Relaxed structures: In2Ga3As2Bi3

Biaxial strain was applied to In2Ga3As2Bi3 in the (001) plane. Positive strain is tensile. Indices refer to the conventional cell of the ordered crystal (Imm2). On the tetragonal axes of the simpler crystal in which Ga and In aren't told apart, (001) is of the type {001}. The atoms and the rest of the lattice relaxed, so that the only stress is the imposed one.

In2Ga3As2Bi3 (Imm2), -1.5% biaxial strain in the (001) plane, relaxed in r2SCAN (VASP):
{"group": "Imm2", "cell": {"a": 4.338, "b": 4.348, "c": 31.866}, "sites": [["As", "2a", 0, 0, 0.0532], ["As", "2a", 0, 0, 0.6495], ["Bi", "2a", 0, 0, 0.2421], ["Bi", "2a", 0, 0, 0.4607], ["Bi", "2a", 0, 0, 0.8441], ["Ga", "2b", 0, 0.5, 0.0119], ["Ga", "2b", 0, 0.5, 0.1909], ["Ga", "2b", 0, 0.5, 0.7932], ["In", "2b", 0, 0.5, 0.4029], ["In", "2b", 0, 0.5, 0.6014]]}

In2Ga3As2Bi3 (Imm2), -1.5% biaxial strain in the (001) plane, relaxed in PBEsol (VASP):
{"group": "Imm2", "cell": {"a": 4.316, "b": 4.337, "c": 31.833}, "sites": [["As", "2b", 0, 0.5, 0.0531], ["As", "2b", 0, 0.5, 0.6495], ["Bi", "2b", 0, 0.5, 0.2419], ["Bi", "2b", 0, 0.5, 0.4607], ["Bi", "2b", 0, 0.5, 0.8441], ["Ga", "2a", 0, 0, 0.0122], ["Ga", "2a", 0, 0, 0.1906], ["Ga", "2a", 0, 0, 0.7932], ["In", "2a", 0, 0, 0.4031], ["In", "2a", 0, 0, 0.6015]]}

In2Ga3As2Bi3 (Imm2), -0.75% biaxial strain in the (001) plane, relaxed in r2SCAN (VASP):
{"group": "Imm2", "cell": {"a": 4.371, "b": 4.382, "c": 31.628}, "sites": [["As", "2b", 0, 0.5, 0.0532], ["As", "2b", 0, 0.5, 0.6495], ["Bi", "2b", 0, 0.5, 0.242], ["Bi", "2b", 0, 0.5, 0.4608], ["Bi", "2b", 0, 0.5, 0.8442], ["Ga", "2a", 0, 0, 0.0119], ["Ga", "2a", 0, 0, 0.1909], ["Ga", "2a", 0, 0, 0.7932], ["In", "2a", 0, 0, 0.4029], ["In", "2a", 0, 0, 0.6014]]}

In2Ga3As2Bi3 (Imm2), -0.75% biaxial strain in the (001) plane, relaxed in PBEsol (VASP):
{"group": "Imm2", "cell": {"a": 4.349, "b": 4.37, "c": 31.572}, "sites": [["As", "2a", 0, 0, 0.0532], ["As", "2a", 0, 0, 0.6494], ["Bi", "2a", 0, 0, 0.2419], ["Bi", "2a", 0, 0, 0.4608], ["Bi", "2a", 0, 0, 0.8441], ["Ga", "2b", 0, 0.5, 0.0122], ["Ga", "2b", 0, 0.5, 0.1906], ["Ga", "2b", 0, 0.5, 0.7932], ["In", "2b", 0, 0.5, 0.4031], ["In", "2b", 0, 0.5, 0.6015]]}

In2Ga3As2Bi3 (Imm2), +0.75% biaxial strain in the (001) plane, relaxed in r2SCAN (VASP):
{"group": "Imm2", "cell": {"a": 4.437, "b": 4.448, "c": 31.149}, "sites": [["As", "2a", 0, 0, 0.0533], ["As", "2a", 0, 0, 0.6493], ["Bi", "2a", 0, 0, 0.2419], ["Bi", "2a", 0, 0, 0.4609], ["Bi", "2a", 0, 0, 0.8442], ["Ga", "2b", 0, 0.5, 0.012], ["Ga", "2b", 0, 0.5, 0.1907], ["Ga", "2b", 0, 0.5, 0.7932], ["In", "2b", 0, 0.5, 0.403], ["In", "2b", 0, 0.5, 0.6014]]}

In2Ga3As2Bi3 (Imm2), +0.75% biaxial strain in the (001) plane, relaxed in PBEsol (VASP):
{"group": "Imm2", "cell": {"a": 4.415, "b": 4.436, "c": 31.055}, "sites": [["As", "2a", 0, 0, 0.0533], ["As", "2a", 0, 0, 0.6493], ["Bi", "2a", 0, 0, 0.2418], ["Bi", "2a", 0, 0, 0.4609], ["Bi", "2a", 0, 0, 0.8442], ["Ga", "2b", 0, 0.5, 0.0123], ["Ga", "2b", 0, 0.5, 0.1905], ["Ga", "2b", 0, 0.5, 0.7931], ["In", "2b", 0, 0.5, 0.4032], ["In", "2b", 0, 0.5, 0.6015]]}

In2Ga3As2Bi3 (Imm2), +1.5% biaxial strain in the (001) plane, relaxed in r2SCAN (VASP):
{"group": "Imm2", "cell": {"a": 4.47, "b": 4.481, "c": 30.906}, "sites": [["As", "2a", 0, 0, 0.0534], ["As", "2a", 0, 0, 0.6492], ["Bi", "2a", 0, 0, 0.2418], ["Bi", "2a", 0, 0, 0.461], ["Bi", "2a", 0, 0, 0.8442], ["Ga", "2b", 0, 0.5, 0.0121], ["Ga", "2b", 0, 0.5, 0.1906], ["Ga", "2b", 0, 0.5, 0.7932], ["In", "2b", 0, 0.5, 0.403], ["In", "2b", 0, 0.5, 0.6014]]}

In2Ga3As2Bi3 (Imm2), +1.5% biaxial strain in the (001) plane, relaxed in PBEsol (VASP):
{"group": "Imm2", "cell": {"a": 4.448, "b": 4.469, "c": 30.788}, "sites": [["As", "2a", 0, 0, 0.0533], ["As", "2a", 0, 0, 0.6492], ["Bi", "2a", 0, 0, 0.2417], ["Bi", "2a", 0, 0, 0.461], ["Bi", "2a", 0, 0, 0.8442], ["Ga", "2b", 0, 0.5, 0.0124], ["Ga", "2b", 0, 0.5, 0.1904], ["Ga", "2b", 0, 0.5, 0.7931], ["In", "2b", 0, 0.5, 0.4032], ["In", "2b", 0, 0.5, 0.6015]]}

In2Ga3As2Bi3 (Imm2), +1.5% biaxial strain in the (001) plane, other dimensions held, relaxed in r2SCAN (VASP):
{"group": "Imm2", "cell": {"a": 4.47, "b": 4.481, "c": 31.396}, "sites": [["As", "2b", 0, 0.5, 0.0534], ["As", "2b", 0, 0.5, 0.6493], ["Bi", "2b", 0, 0.5, 0.2419], ["Bi", "2b", 0, 0.5, 0.4608], ["Bi", "2b", 0, 0.5, 0.8442], ["Ga", "2a", 0, 0, 0.012], ["Ga", "2a", 0, 0, 0.1908], ["Ga", "2a", 0, 0, 0.7932], ["In", "2a", 0, 0, 0.403], ["In", "2a", 0, 0, 0.6014]]}

In2Ga3As2Bi3 (Imm2), +1.5% biaxial strain in the (001) plane, other dimensions held, relaxed in PBEsol (VASP):
{"group": "Imm2", "cell": {"a": 4.448, "b": 4.469, "c": 31.314}, "sites": [["As", "2a", 0, 0, 0.0533], ["As", "2a", 0, 0, 0.6492], ["Bi", "2a", 0, 0, 0.2418], ["Bi", "2a", 0, 0, 0.4608], ["Bi", "2a", 0, 0, 0.8442], ["Ga", "2b", 0, 0.5, 0.0123], ["Ga", "2b", 0, 0.5, 0.1905], ["Ga", "2b", 0, 0.5, 0.7932], ["In", "2b", 0, 0.5, 0.4032], ["In", "2b", 0, 0.5, 0.6014]]}
